Relaxed structures from a DFT study of P on O's site in CeO2 (Fm-3m)

They can include metastable forms and reference structures, such as a clean host or a free molecule. Learned potentials proposed many of the starting structures, and made any amorphous part.

A periodic cell (Ce20O39P, charge -1), relaxed in r2SCAN:
60
Lattice="-2.7188 5.4377 8.1565 8.1565 5.4377 2.7188 -8.1565 5.4377 -2.7188" pbc="T T T"
P -6.795 6.8 -1.362
O -4.033 4.041 -1.335
Ce -2.686 2.678 -0.002
Ce 0.018 5.438 0.006
Ce -2.752 8.115 -0.005
Ce -5.327 5.311 0.109
O -1.359 6.792 1.344
O -4.11 9.492 1.348
O -1.406 9.479 1.329
O -4.039 4.028 1.397
O -1.381 4.108 1.373
O 1.359 4.176 1.356
O -4.063 6.775 1.394
O 1.36 6.801 1.357
O 4.077 6.791 1.368
O 1.359 9.424 1.356
O -6.803 6.818 1.465
Ce 2.7 5.437 2.707
Ce -2.715 5.472 2.737
Ce -5.462 8.173 2.726
Ce 0.009 8.162 2.697
Ce -2.731 10.866 2.692
Ce -0.114 2.852 2.827
O -1.361 6.828 4.038
O -1.352 9.545 4.043
O -1.4 4.135 4.115
O 1.332 4.12 4.12
O -4.079 6.811 4.074
O 1.348 6.808 4.074
O 4.041 6.772 4.077
O 6.689 6.783 4.069
O -9.533 9.493 4.055
O -6.805 9.546 4.106
O -4.078 9.518 4.075
O 1.376 9.492 4.095
O -4.08 12.227 4.074
O -1.396 12.261 4.09
Ce 2.74 8.127 5.431
Ce -2.695 8.172 5.423
Ce 0.001 10.923 5.401
Ce -2.74 13.566 5.438
Ce -0.001 5.483 5.467
Ce -5.426 10.866 5.458
O -1.354 6.817 6.685
O -1.331 9.558 6.748
O -4.094 6.776 6.757
O 1.395 6.825 6.778
O -4.047 9.493 6.802
O 4.077 9.52 6.793
O 1.399 9.572 6.753
O -6.688 12.219 6.799
O -4.042 12.21 6.792
O -1.347 12.245 6.795
O 1.362 12.266 6.831
Ce 0.112 8.288 8.042
Ce 2.715 10.91 8.133
Ce -0.009 13.6 8.17
O 1.379 9.545 9.496
O 4.036 9.466 9.473
Ce 5.325 10.748 10.76

A periodic cell (Ce20O39P, charge +1), relaxed in r2SCAN:
60
Lattice="-2.7188 5.4377 8.1565 8.1565 5.4377 2.7188 -8.1565 5.4377 -2.7188" pbc="T T T"
O -4.017 4.071 -1.293
P -6.365 6.802 -1.35
O -4.711 6.815 -1.337
Ce -2.634 2.667 -0.009
Ce -0.045 5.476 0.004
Ce -2.766 8.177 0.04
Ce -5.368 5.122 0.284
O 1.344 4.174 1.289
O -1.358 6.821 1.346
O -4.102 9.463 1.343
O -1.407 9.498 1.316
O -1.372 4.118 1.36
O -4.041 6.714 1.367
O -6.799 6.757 1.429
O 1.364 6.796 1.361
O 4.085 6.805 1.368
O 1.354 9.438 1.401
O -4.01 3.932 1.469
Ce 2.723 5.433 2.691
Ce -5.454 8.143 2.718
Ce 0 8.135 2.704
Ce -2.683 10.859 2.695
Ce -0.047 2.844 2.791
Ce -2.691 5.452 2.75
O -1.344 6.818 4.049
O -1.359 9.556 4.01
O -1.368 4.126 4.107
O 1.361 4.078 4.094
O 1.408 6.749 4.092
O 4.166 6.726 4.072
O -4.084 6.794 4.061
O 6.975 6.804 4.059
O -9.499 9.543 4.068
O -6.798 9.55 4.099
O -4.094 9.505 4.063
O -4.059 12.18 4.088
O -1.391 12.291 4.076
O 1.337 9.397 4.153
Ce -2.715 8.173 5.393
Ce -5.44 10.8 5.409
Ce -0.038 10.982 5.381
Ce -2.76 13.599 5.439
Ce 0.01 5.481 5.456
Ce 2.772 8.05 5.484
O -1.352 6.89 6.694
O 1.423 9.647 6.709
O -1.388 9.656 6.676
O -4.08 6.778 6.758
O 1.406 6.848 6.83
O -4.054 9.491 6.783
O 4.089 9.492 6.837
O -4.328 12.217 6.798
O -1.46 12.305 6.806
O 1.318 12.3 6.819
Ce 0.051 8.476 7.866
Ce 2.732 10.916 8.147
Ce -2.752 16.221 8.06
Ce -0.013 13.601 8.184
O 1.392 9.528 9.465
O 4.074 9.486 9.517

A periodic cell (Ce20O39P, charge +3), relaxed in r2SCAN:
60
Lattice="-2.7188 5.4377 8.1565 8.1565 5.4377 2.7188 -8.1565 5.4377 -2.7188" pbc="T T T"
O -4.221 6.837 -1.362
O -4.059 4.093 -1.344
Ce -2.69 2.745 -0.054
Ce -5.428 5.333 0.034
Ce 0.006 5.448 0.017
Ce -2.836 8.034 0.036
P 0.978 1.383 0.893
O -0.602 1.476 1.152
O -6.824 6.852 1.231
O -4.091 4.037 1.327
O 1.358 6.784 1.343
O -1.391 4.084 1.393
O 1.404 4.163 1.407
O 4.136 4.195 1.396
O -4.108 6.732 1.374
O -1.489 9.444 1.354
O 1.315 9.401 1.352
O -4.141 9.465 1.383
O -1.366 6.778 1.454
Ce -2.731 5.44 2.738
Ce 2.772 5.504 2.721
Ce -5.45 8.161 2.725
Ce 0.016 8.121 2.761
Ce -2.779 10.773 2.775
Ce -0.009 3.012 2.907
O -1.411 12.274 3.95
O -9.519 9.453 4.001
O -1.358 4.17 4.128
O -4.054 6.832 4.059
O 1.46 6.832 4.073
O 4.338 6.768 4.062
O -4.089 9.508 4.113
O -1.384 9.533 4.063
O 1.34 9.526 4.078
O -6.81 9.576 4.124
O -4.134 12.191 4.071
O 1.364 4.192 4.183
O -1.308 6.843 4.338
Ce -2.744 13.485 5.341
Ce 2.763 8.171 5.412
Ce -0.015 10.929 5.361
Ce 0.066 5.475 5.514
Ce -2.749 8.199 5.461
Ce -5.482 10.884 5.462
O -4.087 6.665 6.749
O 4.119 9.505 6.737
O 1.444 9.638 6.741
O -1.398 12.214 6.74
O 1.341 12.294 6.73
O 1.316 6.899 6.779
O -4.057 9.45 6.817
O -1.305 9.535 6.757
O -4.15 12.127 6.844
O -1.47 6.871 7.465
Ce -2.937 15.774 7.959
Ce 0.215 8.478 8.118
Ce 2.748 10.957 8.094
Ce -0.007 13.568 8.148
O 3.958 9.278 9.367
O 1.366 12.303 9.485

A periodic cell (Ce20O39P, atomic moments summing to 0.8 μB), relaxed in r2SCAN:
60
Lattice="-2.7188 5.4377 8.1565 8.1565 5.4377 2.7188 -8.1565 5.4377 -2.7188" pbc="T T T"
P -6.795 6.796 -1.363
O -4.149 6.786 -1.355
O -4.024 4.038 -1.32
Ce -2.655 2.676 -0.005
Ce 0 5.446 0.008
Ce -2.784 8.113 -0.003
Ce -5.332 5.271 0.142
O -1.362 6.796 1.343
O -4.11 9.484 1.345
O -1.414 9.477 1.314
O -4.032 4.013 1.402
O -1.377 4.11 1.382
O 1.359 4.172 1.355
O -4.066 6.76 1.394
O 1.359 6.798 1.356
O 4.08 6.796 1.369
O 1.359 9.427 1.357
O -6.805 6.824 1.455
Ce 2.718 5.445 2.703
Ce -2.713 5.474 2.739
Ce -5.456 8.173 2.733
Ce 0.009 8.156 2.695
Ce -2.706 10.858 2.696
Ce -0.095 2.888 2.858
O -1.348 6.834 4.042
O -1.349 9.553 4.033
O -1.397 4.143 4.122
O 1.338 4.131 4.127
O -4.078 6.812 4.075
O 1.387 6.808 4.073
O 4.129 6.764 4.077
O 6.864 6.786 4.067
O -9.532 9.49 4.052
O -4.079 9.519 4.076
O 1.375 9.489 4.099
O -6.808 9.554 4.116
O -4.079 12.215 4.075
O -1.397 12.276 4.086
Ce 2.755 8.118 5.439
Ce -2.7 8.174 5.416
Ce -0.005 10.935 5.399
Ce -2.756 13.556 5.431
Ce 0.004 5.497 5.47
Ce -5.452 10.859 5.455
O -1.353 6.825 6.694
O -1.339 9.57 6.74
O 1.397 9.583 6.746
O -4.091 6.761 6.756
O 1.396 6.839 6.783
O -4.047 9.484 6.805
O 4.079 9.512 6.795
O -4.13 12.202 6.792
O -1.387 12.247 6.795
O 1.348 12.272 6.827
Ce 0.096 8.329 8.007
Ce -2.823 16.149 8.011
Ce 2.713 10.912 8.129
Ce -0.009 13.594 8.174
O 1.377 9.547 9.486
O 4.032 9.452 9.469

A periodic cell (Ce20O39P, charge +2, atomic moments summing to 0.7 μB), relaxed in r2SCAN:
60
Lattice="-2.7188 5.4377 8.1565 8.1565 5.4377 2.7188 -8.1565 5.4377 -2.7188" pbc="T T T"
O -3.996 4.077 -1.297
P -6.392 6.808 -1.331
O -4.795 6.83 -1.323
Ce -2.627 2.66 -0.015
Ce -0.036 5.478 0.004
Ce -2.747 8.181 0.051
Ce -5.345 5.089 0.277
O 1.355 4.147 1.308
O -6.78 6.779 1.33
O -4.096 9.458 1.338
O -1.394 9.502 1.312
O -1.364 4.126 1.367
O -4.028 6.708 1.352
O -1.345 6.827 1.364
O 1.371 6.795 1.364
O 1.374 9.46 1.379
O -3.995 3.919 1.477
Ce 2.732 5.437 2.695
Ce -5.448 8.147 2.697
Ce 0.012 8.134 2.714
Ce -2.678 10.862 2.693
Ce -0.086 2.88 2.806
Ce -2.696 5.466 2.757
O -1.347 9.563 4.007
O -1.372 4.136 4.11
O 1.348 4.088 4.097
O 4.171 6.72 4.061
O -4.08 6.799 4.054
O -1.336 6.83 4.09
O 1.412 6.753 4.102
O 6.98 6.808 4.058
O 1.347 9.396 4.148
O -9.51 9.537 4.066
O -6.791 9.548 4.098
O -4.077 9.498 4.058
O -4.041 12.172 4.088
O -1.377 12.307 4.073
Ce -2.706 8.171 5.401
Ce -5.405 10.781 5.392
Ce -0.025 10.983 5.356
Ce -2.758 13.594 5.442
Ce 0.024 5.484 5.477
Ce 2.779 8.044 5.493
O -1.371 9.658 6.668
O 1.426 9.655 6.698
O -4.064 6.763 6.758
O -1.334 6.866 6.782
O -4.033 9.482 6.781
O 4.091 9.492 6.842
O -4.329 12.21 6.809
O -1.456 12.297 6.803
O 1.318 12.299 6.766
O 1.422 6.852 6.86
Ce 0.061 8.496 7.869
Ce 2.738 10.918 8.135
Ce -2.779 16.201 8.052
Ce -0.005 13.598 8.169
O 1.404 9.525 9.461
O 4.077 9.481 9.523
O 1.374 12.245 9.501

A periodic cell (Ce20O39P, charge +5), relaxed in r2SCAN:
60
Lattice="-2.7188 5.4377 8.1565 8.1565 5.4377 2.7188 -8.1565 5.4377 -2.7188" pbc="T T T"
P -7.071 6.557 -1.7
O -6.859 4.992 -1.475
O -4.118 4.075 -1.308
O -4.151 6.835 -1.315
Ce -2.721 2.761 -0.06
Ce -0.005 5.444 0.016
Ce -2.81 8.03 0.047
Ce -5.276 5.408 0.21
O -0.483 1.305 1.226
O -6.783 6.837 1.295
O 1.338 7.072 1.343
O -1.406 9.422 1.268
O -4.033 4.037 1.382
O -1.355 4.013 1.4
O 1.394 4.195 1.387
O 4.081 4.188 1.375
O -4.042 6.766 1.443
O -4.1 9.489 1.371
O -1.345 6.728 1.5
Ce 2.777 5.512 2.71
Ce -5.431 8.19 2.726
Ce -2.763 10.777 2.742
Ce -2.688 5.403 2.8
Ce -0.056 8.09 2.82
Ce 0.031 2.952 2.889
O -1.393 12.237 3.945
O 4.311 6.764 4.036
O -9.62 9.414 4.047
O -1.394 9.508 4.037
O 1.37 9.484 3.997
O -1.319 4.116 4.148
O -4.079 6.831 4.078
O 1.424 6.796 4.082
O -4.094 9.52 4.105
O -6.825 9.561 4.128
O -4.127 12.174 4.057
O 1.388 4.167 4.162
O -1.324 6.82 4.357
Ce -2.735 13.433 5.322
Ce 2.752 8.144 5.425
Ce -2.785 8.216 5.445
Ce -0.022 10.89 5.352
Ce 0.075 5.446 5.504
Ce -5.489 10.889 5.477
O -4.13 6.697 6.74
O 4.111 9.497 6.728
O 1.397 9.605 6.709
O -1.368 12.155 6.728
O 1.326 12.293 6.719
O 1.314 6.877 6.799
O -4.094 9.472 6.812
O -1.334 9.454 6.757
O -4.11 12.122 6.859
O -1.42 6.718 7.596
Ce 2.659 10.953 8.01
Ce 0.189 8.419 8.139
Ce 0.017 13.569 8.085
O 3.839 9.227 9.256
O 1.335 12.288 9.437
Ce 5.011 10.421 10.446

A periodic cell (Ce20O39P, charge +4, atomic moments summing to 0.8 μB), relaxed in r2SCAN:
60
Lattice="-2.7188 5.4377 8.1565 8.1565 5.4377 2.7188 -8.1565 5.4377 -2.7188" pbc="T T T"
O -4.224 6.845 -1.362
O -4.069 4.099 -1.341
Ce -2.708 2.749 -0.069
Ce -0.001 5.435 0.016
Ce -2.847 8.024 0.037
Ce -5.411 5.349 0.051
P 0.97 1.407 0.887
O -0.565 1.447 1.157
O -6.827 6.857 1.232
O -4.088 4.041 1.319
O 1.355 6.799 1.339
O -1.495 9.446 1.334
O 1.296 9.507 1.332
O -1.389 4.057 1.407
O 1.393 4.085 1.386
O 4.125 4.209 1.378
O -4.112 6.727 1.377
O -4.15 9.466 1.374
O -1.367 6.772 1.455
Ce -2.729 5.443 2.744
Ce 2.768 5.5 2.71
Ce -5.454 8.169 2.723
Ce 0.006 8.13 2.757
Ce -2.796 10.769 2.768
Ce -0.023 3.007 2.947
O -1.418 12.281 3.945
O 4.331 6.765 4.048
O -9.545 9.452 3.998
O -1.359 4.172 4.14
O -4.057 6.842 4.057
O 1.46 6.835 4.061
O -4.097 9.51 4.11
O -1.388 9.538 4.05
O 1.346 9.525 4.062
O -6.825 9.583 4.119
O -4.137 12.184 4.064
O 1.354 4.199 4.175
O -1.301 6.849 4.337
Ce -2.767 13.474 5.34
Ce -2.755 8.204 5.438
Ce 2.772 8.169 5.405
Ce -0.021 10.925 5.357
Ce 0.073 5.487 5.509
Ce -5.49 10.882 5.459
O 4.121 9.505 6.724
O 1.452 9.65 6.725
O -1.405 12.2 6.735
O 1.333 12.304 6.726
O -4.078 6.659 6.754
O 1.316 6.912 6.774
O -4.055 9.447 6.813
O -1.294 9.504 6.754
O -4.155 12.113 6.847
O -1.461 6.835 7.504
Ce -2.978 15.752 7.917
Ce 0.265 8.477 8.098
Ce 2.752 10.977 8.079
Ce -0.011 13.584 8.138
O 3.924 9.264 9.345
O 1.36 12.312 9.473

A periodic cell (Ce20O39P, charge +7), relaxed in r2SCAN:
60
Lattice="-2.7188 5.4377 8.1565 8.1565 5.4377 2.7188 -8.1565 5.4377 -2.7188" pbc="T T T"
O -4.888 6.971 -1.145
Ce -2.646 2.694 -0.087
Ce -5.378 4.899 -0.013
P -5.839 7.682 0.012
Ce -2.677 8.327 0.056
O -6.952 6.575 0.27
O -6.39 8.858 1.046
O -4.693 7.14 1.092
O -1.33 4.178 1.338
O 1.372 9.371 1.318
O -3.976 4.11 1.416
O 1.301 6.573 1.36
O -1.554 6.862 1.413
O -1.296 9.531 1.369
O -3.957 9.651 1.439
O 1.559 3.162 1.559
Ce -0.431 2.808 2.735
Ce 2.845 5.54 2.733
Ce -0.033 8.071 2.747
Ce -2.669 10.887 2.736
Ce -2.704 5.469 2.815
Ce -5.328 8.29 2.99
O -4.028 6.826 4.043
O 6.847 6.812 4.025
O 4.128 6.872 4.017
O -6.796 9.595 4.005
O -1.354 4.181 4.142
O 1.4 6.559 4.133
O 1.377 9.337 4.08
O -9.535 9.545 4.093
O -1.317 9.527 4.104
O -4.046 12.242 4.083
O -1.368 12.265 4.127
O -1.336 6.834 4.174
O -4.018 9.578 4.182
Ce -5.383 10.884 5.406
Ce -0.047 10.865 5.401
Ce 2.808 8.104 5.466
Ce -2.672 8.195 5.5
Ce -2.771 13.631 5.482
Ce -0.054 5.526 5.564
O 1.317 12.281 6.611
O -6.721 9.493 6.698
O 1.426 9.612 6.704
O -4.052 6.809 6.758
O 4.111 9.534 6.833
O -4.045 9.559 6.806
O -1.338 9.625 6.834
O -4.284 12.299 6.821
O -1.462 12.274 6.791
O -1.333 6.835 6.944
O 1.43 6.848 6.88
Ce 0.123 8.321 7.903
Ce 2.736 10.908 8.127
Ce -2.847 10.987 8.093
Ce -0.034 13.532 8.057
Ce -2.749 16.262 8.124
O 1.36 12.266 9.436
O 1.399 9.576 9.519
O 4.086 9.567 9.556

A periodic cell (Ce20O39P, charge +6, atomic moments summing to 0.8 μB), relaxed in r2SCAN:
60
Lattice="-2.7188 5.4377 8.1565 8.1565 5.4377 2.7188 -8.1565 5.4377 -2.7188" pbc="T T T"
P -7.037 6.499 -1.736
O -6.81 4.987 -1.461
O -4.106 4.078 -1.293
O -4.292 6.854 -1.297
Ce -2.719 2.763 -0.075
Ce -0.015 5.431 0.018
Ce -2.836 8.03 0.052
Ce -5.242 5.362 0.265
O -0.387 1.339 1.248
O -6.776 6.844 1.189
O 1.34 7.031 1.339
O -1.407 9.437 1.261
O -4.005 4.006 1.41
O -1.352 4.021 1.411
O 1.4 4.113 1.384
O 4.09 4.211 1.364
O -4.109 9.475 1.364
O -1.343 6.735 1.502
O -4.034 6.759 1.461
Ce 2.777 5.507 2.704
Ce -5.434 8.194 2.72
Ce -2.781 10.776 2.744
Ce -2.682 5.417 2.819
Ce -0.059 8.076 2.824
Ce -0.002 2.988 2.922
O -1.406 12.25 3.94
O 4.322 6.748 4.015
O -1.407 9.51 4.029
O 1.37 9.47 3.995
O -4.081 6.846 4.087
O 1.423 6.787 4.08
O -9.636 9.422 4.078
O -4.108 9.523 4.102
O -6.832 9.563 4.136
O -4.124 12.168 4.064
O -1.336 4.134 4.185
O 1.381 4.176 4.173
O -1.318 6.827 4.366
Ce -0.038 10.894 5.319
Ce -2.751 13.432 5.336
Ce 2.762 8.121 5.426
Ce -2.787 8.226 5.441
Ce 0.08 5.458 5.521
Ce -5.505 10.886 5.477
O -1.32 9.465 6.741
O 4.112 9.502 6.739
O 1.417 9.634 6.675
O -1.391 12.153 6.724
O 1.31 12.297 6.674
O -4.107 6.7 6.761
O 1.331 6.892 6.806
O -4.088 9.476 6.809
O -4.173 12.111 6.879
O -1.357 6.726 7.617
Ce 2.674 10.974 7.998
Ce 0.225 8.476 8.097
Ce 0.013 13.559 8.075
O 3.825 9.221 9.262
O 1.341 12.296 9.411
Ce 4.982 10.402 10.438

A periodic cell (Ce20O39P, charge +7), relaxed in r2SCAN:
60
Lattice="-2.7188 5.4377 8.1565 8.1565 5.4377 2.7188 -8.1565 5.4377 -2.7188" pbc="T T T"
O -5.193 6.562 -1.475
P -5.705 7.369 -0.262
Ce -2.561 2.664 -0.058
Ce -5.387 4.687 0.012
Ce -2.573 8.44 0.021
O -6.869 6.615 0.42
O -4.576 7.27 0.771
O 1.366 9.282 1.318
O -3.923 4.095 1.437
O -1.231 4.202 1.355
O 1.294 6.488 1.366
O -1.554 6.909 1.392
O -1.279 9.62 1.365
O -4.021 9.68 1.401
O 1.892 3.236 1.88
Ce -0.063 8.068 2.747
Ce -2.651 10.936 2.718
Ce -0.311 2.907 2.83
Ce -2.704 5.486 2.8
Ce 2.806 5.524 2.77
Ce -5.424 8.381 2.84
O -4.075 6.875 3.916
O 4.189 6.875 4.032
O 6.999 6.884 4.027
O -1.466 4.188 4.132
O -1.336 6.824 4.128
O 1.443 6.756 4.097
O 1.316 9.394 4.1
O -1.361 9.544 4.092
O -9.47 9.554 4.083
O -6.773 9.584 4.144
O -4.066 9.588 4.109
O -4.019 12.247 4.077
O -1.329 12.309 4.111
O 1.272 4.026 4.207
Ce -2.704 8.201 5.431
Ce -5.396 10.864 5.408
Ce -0.065 10.888 5.383
Ce 0.03 5.47 5.486
Ce 2.817 8.098 5.492
Ce -2.766 13.655 5.463
O 1.3 12.313 6.551
O -4.029 6.828 6.718
O 1.399 9.632 6.667
O 1.447 6.862 6.846
O -6.688 9.39 6.762
O 4.062 9.547 6.83
O -4.04 9.572 6.777
O -1.35 9.636 6.841
O -4.307 12.334 6.797
O -1.47 12.287 6.775
O -1.326 6.88 6.88
Ce 0.123 8.348 7.816
Ce -0.009 13.498 8.042
Ce -2.655 5.428 8.09
Ce 2.738 10.925 8.087
Ce -2.871 11.032 8.067
O 1.504 9.463 9.4
O 1.362 12.191 9.435
O 4.178 9.633 9.535

A periodic cell (Ce20O39P, charge +1), relaxed in r2SCAN:
60
Lattice="-2.7188 5.4377 8.1565 8.1565 5.4377 2.7188 -8.1565 5.4377 -2.7188" pbc="T T T"
O -4.174 6.82 -1.372
Ce -2.637 2.709 -0.043
Ce -2.68 8.16 -0.04
Ce -5.094 5.406 0.159
O -1.405 9.453 1.209
O 1.433 3.903 1.334
O 1.427 6.802 1.331
O -4.057 9.523 1.311
O -3.895 4.047 1.388
O -1.246 4.14 1.37
O -3.905 6.812 1.391
O -1.248 6.795 1.389
O -6.641 6.924 1.366
O 1.369 9.675 1.382
P 0.57 10.892 2.157
Ce -2.628 10.87 2.646
Ce 2.784 5.44 2.684
Ce -5.368 8.19 2.697
Ce 0 2.846 2.77
Ce -2.611 5.455 2.758
Ce 0.028 8.077 2.756
O -4.017 6.817 4.034
O 4.139 6.763 4.028
O 6.824 6.913 3.961
O -9.472 9.482 4.039
O -3.999 12.21 4.049
O -1.299 12.258 4.041
O -1.297 4.088 4.085
O 1.384 4.144 4.07
O 1.408 6.78 4.055
O 1.538 9.447 4.139
O -6.749 9.531 4.082
O -4.029 9.542 4.054
O -1.338 9.472 4.059
O -1.29 6.788 4.152
Ce 0.08 10.884 5.344
Ce 2.817 8.126 5.414
Ce -2.666 8.207 5.406
Ce -5.38 10.873 5.414
Ce -2.678 13.547 5.388
Ce 0.08 5.446 5.462
O -4.08 6.816 6.653
O 4.149 9.519 6.747
O -1.269 9.55 6.748
O 1.44 6.804 6.777
O -6.707 9.502 6.78
O -3.989 9.527 6.777
O 1.422 9.533 6.755
O -4.074 12.211 6.785
O -1.319 12.229 6.759
O 1.386 12.25 6.751
O -1.308 6.821 6.94
Ce 2.734 10.896 8.046
Ce 0.132 8.245 8.054
Ce -2.656 10.879 8.131
Ce 0.07 13.568 8.108
O 4.073 9.479 9.372
O 1.411 9.552 9.46
O 1.39 12.239 9.457
Ce 5.316 10.838 10.549

A periodic cell (Ce39O77P, charge -1), relaxed in r2SCAN:
117
Lattice="-8.1565 5.4377 8.1565 -8.1565 -8.1565 5.4377 8.1565 5.4377 8.1565" pbc="T T T"
O -1.402 -1.397 1.333
Ce -2.72 0.019 2.71
O -4.021 -4.021 4.027
O -4.065 -1.333 4.071
O -1.337 -1.335 4.062
O -4.093 1.377 4.087
O -1.403 1.392 4.122
O 1.358 1.361 4.195
Ce -5.312 -5.315 5.315
Ce -2.678 -2.676 5.429
Ce -5.434 0.009 5.437
Ce 0.014 0.018 5.437
Ce 2.703 2.708 5.436
Ce -2.758 2.728 5.48
P -6.795 -6.796 6.797
O -6.797 -3.962 6.798
O -4.037 -4.035 6.765
O -6.79 -1.319 6.796
O -4.068 -1.337 6.786
O -1.353 -1.345 6.787
O -6.799 1.363 6.793
O -4.084 1.37 6.811
O -1.368 1.37 6.819
O 1.353 1.361 6.838
O -6.827 4.048 6.76
O -4.098 4.094 6.822
O -1.372 4.086 6.825
O 1.342 4.079 6.812
O 4.053 4.067 6.784
Ce -5.451 -2.72 8.139
Ce -8.145 0 8.157
Ce -2.718 0 8.157
Ce -5.452 2.72 8.174
Ce -0.004 2.719 8.166
Ce -2.717 5.447 8.175
Ce -8.281 -5.315 8.279
O -4.099 -4.095 9.492
O -6.799 -1.362 9.52
O -4.084 -1.37 9.504
O -1.369 -1.37 9.494
O -9.514 -1.348 9.52
O -9.513 1.35 9.505
O -6.79 1.319 9.518
O -4.067 1.336 9.527
O -1.353 1.346 9.527
O 1.363 1.364 9.519
O -6.798 3.962 9.514
O -4.037 4.034 9.549
O -1.344 4.069 9.534
O 1.359 4.082 9.517
O 4.062 4.081 9.501
O -9.571 -4.028 9.573
O -6.826 -4.046 9.556
Ce -2.758 -2.729 10.834
Ce -10.842 0.002 10.849
Ce -8.152 -2.693 10.908
Ce -5.433 -0.009 10.876
Ce 0.013 -0.018 10.876
Ce -8.139 2.721 10.865
Ce -2.679 2.676 10.885
Ce 2.714 2.751 10.851
Ce 0.007 5.433 10.874
Ce -5.312 5.316 10.996
O -6.796 -1.361 12.239
O -4.092 -1.379 12.226
O -1.4 -1.392 12.191
O -12.192 -1.333 12.2
O -9.498 -1.346 12.238
O -6.779 1.344 12.236
O -4.065 1.333 12.243
O -9.491 1.373 12.225
O 1.389 1.398 12.204
O -1.335 4.065 12.245
O 1.377 4.094 12.233
O -1.343 6.783 12.231
O 1.36 6.798 12.231
O -1.337 1.335 12.25
O -6.767 4.041 12.267
O -4.021 4.022 12.284
O -4.039 6.77 12.273
Ce -5.444 -2.718 13.589
Ce -8.149 0.005 13.595
Ce -2.72 -0.02 13.604
Ce -5.442 2.687 13.619
Ce 0.017 2.717 13.605
Ce -2.686 5.435 13.621
Ce 0.004 8.132 13.562
O -9.5 1.368 14.935
O -1.416 9.465 14.897
O -12.116 -1.361 14.953
O -9.474 -1.359 14.954
O -6.796 -1.36 14.953
O -4.119 -1.359 14.955
O -1.475 -1.361 14.954
O -6.798 1.355 14.954
O -4.094 1.356 14.967
O -1.401 1.395 14.981
O -6.795 4.074 14.951
O -4.08 4.076 14.966
O -1.356 4.086 14.963
O -4.081 6.787 14.962
O -1.358 6.785 14.951
Ce -0.127 10.752 16.193
Ce -10.874 -0.01 16.294
Ce -5.444 -0.002 16.319
Ce -8.161 2.719 16.305
Ce -2.751 2.745 16.316
Ce -5.449 5.438 16.313
Ce -2.752 8.13 16.31
O -9.529 1.351 17.646
O -6.805 4.077 17.632
O -6.813 1.359 17.658
O -4.103 1.371 17.686
O -4.081 4.089 17.664
O -4.08 6.801 17.661
Ce -5.454 2.73 19.035
O -6.797 4.081 20.275

A periodic cell (Ce39O77P, charge +1), relaxed in r2SCAN:
117
Lattice="-8.1565 5.4377 8.1565 -8.1565 -8.1565 5.4377 8.1565 5.4377 8.1565" pbc="T T T"
O -1.394 -1.388 1.333
Ce -2.69 0.013 2.711
O -4.017 -3.942 3.944
O -4.063 -1.295 4.049
O -1.348 -1.346 4.059
O -4.086 1.386 4.077
O -1.394 1.383 4.099
O 1.354 1.285 4.157
Ce -5.372 -5.13 5.129
Ce -2.678 -2.665 5.427
Ce -5.436 0.015 5.422
Ce 2.707 2.688 5.429
Ce -0.011 0.008 5.465
Ce -2.747 2.717 5.452
O -4.03 -4.064 6.718
O -6.803 -3.981 6.722
O -9.367 -6.799 6.792
P -6.371 -6.799 6.792
O -4.075 -1.35 6.777
O -1.362 -1.351 6.793
O -6.789 -1.319 6.783
O -6.792 1.382 6.801
O -4.088 1.374 6.808
O -1.375 1.364 6.807
O 1.354 1.356 6.805
O -6.797 4.084 6.802
O -4.095 4.101 6.831
O -1.388 4.083 6.806
O 1.35 4.066 6.776
O 4.06 4.063 6.763
Ce -5.447 -2.712 8.116
Ce -0.001 2.716 8.142
Ce -2.73 5.389 8.117
Ce -8.22 -5.344 8.242
Ce -8.134 -0.002 8.152
Ce -2.734 -0.002 8.152
Ce -5.447 2.709 8.188
O -9.536 -4.058 9.542
O -6.799 -4.085 9.503
O -4.096 -4.105 9.473
O -9.506 -1.358 9.513
O -6.792 -1.384 9.504
O -4.088 -1.376 9.498
O -1.372 -1.367 9.496
O -9.509 1.343 9.503
O -6.789 1.315 9.522
O -4.074 1.349 9.527
O -1.363 1.347 9.513
O 1.36 1.377 9.472
O -1.341 4.071 9.502
O 1.355 4.107 9.483
O 4.072 4.105 9.473
O -6.807 3.974 9.58
O -4.032 4.067 9.588
Ce -10.834 -0.007 10.832
Ce -0.009 -0.011 10.838
Ce 2.716 2.821 10.777
Ce -8.144 -2.711 10.885
Ce -2.744 -2.718 10.854
Ce -5.435 -0.018 10.884
Ce -8.165 2.677 10.871
Ce -2.678 2.665 10.877
Ce -0.028 5.444 10.872
Ce -5.374 5.129 11.173
O 1.345 1.489 12.112
O -9.491 -1.378 12.233
O -6.796 -1.381 12.233
O -4.086 -1.389 12.226
O -1.393 -1.386 12.207
O -12.184 -1.289 12.241
O -9.505 1.349 12.239
O -1.349 1.342 12.242
O -1.349 4.086 12.224
O 1.36 4.143 12.204
O -4.026 6.723 12.227
O -1.335 6.814 12.229
O 1.36 6.816 12.229
O -6.796 1.293 12.256
O -4.063 1.293 12.256
O -6.813 3.945 12.347
O -4.02 3.939 12.362
Ce -5.441 -2.71 13.562
Ce -8.184 -0.007 13.59
Ce -2.69 -0.019 13.593
Ce -0.007 2.755 13.59
Ce -2.679 5.441 13.633
Ce 0.012 8.144 13.578
Ce -5.444 2.613 13.685
O -6.865 -1.361 14.949
O -4.047 -1.361 14.95
O -4.078 6.783 14.924
O -1.35 6.792 14.95
O -1.379 9.49 14.915
O -12.875 -1.351 14.958
O -9.746 -1.361 14.95
O -6.803 1.329 14.98
O -4.085 1.329 14.986
O -9.496 1.364 14.959
O -1.391 1.383 14.97
O -6.796 4.058 14.987
O -4.075 4.06 15.001
O -1.352 4.09 14.956
Ce -0.065 10.777 16.217
Ce -10.889 0.044 16.345
Ce -5.443 -0.011 16.336
Ce -8.155 2.721 16.319
Ce -2.736 2.731 16.324
Ce -5.443 5.435 16.309
Ce -2.738 8.139 16.293
O -4.074 6.81 17.617
O -9.545 1.353 17.657
O -6.808 1.369 17.686
O -4.098 1.372 17.697
O -6.8 4.079 17.655
O -4.075 4.088 17.695
Ce -5.449 2.748 19.033
O -6.802 4.151 20.302
